Computed properties of Na2ZnSnSSe3 (Cm)

Na2ZnSnSSe3 was modelled from Ag2HgSnSSe3 (Cm) by replacing Ag by Na, then replacing Hg by Zn.

Method
The geometry is from PBEsol (VASP, 450 eV cutoff) under symmetry constraints. Values from the hybrid HSE06 (VASP) and the machine-learned potential PET-OMAD-S follow a separate relaxation.

Computing times, on virtual CPUs of a shared Intel Xeon server
Method | k-points | One run
PBEsol (VASP) | 5×5×4 | 1.7 min on 1 CPU
MS0 (VASP) | 5×5×4 | 4.8 min on 2 CPUs
HSE06 (VASP) | 3×3×3 | 2.2 min on 12 CPUs
PET-OMAD-S | n/a | under 1 s on 1 CPU
One run is the wall time to compute the 8-atom cell from scratch, at fixed geometry with those k-points, plus any analysis of its bands, orbitals and charges, which differs between methods. Semilocal runs correct the energies, forces and stresses of HSE06 (VASP) for a coarse k-mesh, and a single run's time leaves them out.

The formation energy's elemental references include the S8 molecule. The HSE06 k-mesh is coarse, which can put its gap about 0.05 eV off.

Structure
The crystal is monoclinic (Cm). Its primitive cell in fractional coordinates:
a, b, c = 5.492, 5.492, 6.857 Å; α, β, γ = 101.05°, 101.05°, 92.69°
S 0.2127 0.2127 0.2464
Se 0.7116 0.7116 0.2313
Se 0.819 0.3469 0.7038
Se 0.3469 0.819 0.7038
Na 0.6737 0.1618 0.0395
Na 0.1618 0.6737 0.0395
Sn 0.0315 0.0315 0.4916
Zn 0.5117 0.5117 0.466

Na has 2 S at 3.00 to 3.13 and 4 Se at 2.91 to 3.03 Å; Zn has 1 S at 2.35 and 3 Se at 2.45 to 2.50 Å; Sn has 1 S at 2.45 and 3 Se at 2.52 to 2.58 Å.

Properties
Property | Method and value
Band gap (eV) | PBEsol gives 0.23, HSE06 gives 1.37
Formation energy (eV/atom) | PBEsol gives −0.715, HSE06 gives −0.844, PET-OMAD-S gives −0.721
Volume per atom (Å³) | PBEsol gives 24.80, HSE06 gives 25.53, PET-OMAD-S gives 24.87
Bulk modulus (GPa) | PBEsol gives 34, PET-OMAD-S gives 33
Harmonic-mean electron mass (m_e) | HSE06 gives 0.209
Shear modulus (GPa) | PBEsol gives 11, PET-OMAD-S gives 11

Stability
At 0 K, PBEsol finds no imaginary vibration at the zone centre.